Relaxed structures: CdTe

A uniaxial stress strained CdTe along [001]. Positive strain is tensile. The atoms and the rest of the lattice relaxed, so that the only stress is the imposed one.

CdTe (F-43m), +1.2% uniaxial strain along [001], relaxed in PBEsol (GPAW):
{"group": "I-4m2", "cell": {"a": 4.553, "c": 6.548}, "sites": [["Cd", "2a", 0, 0, 0], ["Te", "2d", 0, 0.5, 0.75]]}

CdTe (F-43m), +2.4% uniaxial strain along [001], relaxed in PBEsol (GPAW):
{"group": "I-4m2", "cell": {"a": 4.531, "c": 6.625}, "sites": [["Cd", "2a", 0, 0, 0], ["Te", "2d", 0, 0.5, 0.75]]}

CdTe (F-43m), +3.6% uniaxial strain along [001], relaxed in PBEsol (GPAW):
{"group": "I-4m2", "cell": {"a": 4.51, "c": 6.703}, "sites": [["Cd", "2a", 0, 0, 0], ["Te", "2d", 0, 0.5, 0.75]]}

CdTe (F-43m), +3.6% uniaxial strain along [001], other dimensions held, relaxed in PBEsol (GPAW):
{"group": "I-4m2", "cell": {"a": 4.575, "c": 6.703}, "sites": [["Cd", "2a", 0, 0, 0], ["Te", "2d", 0, 0.5, 0.75]]}
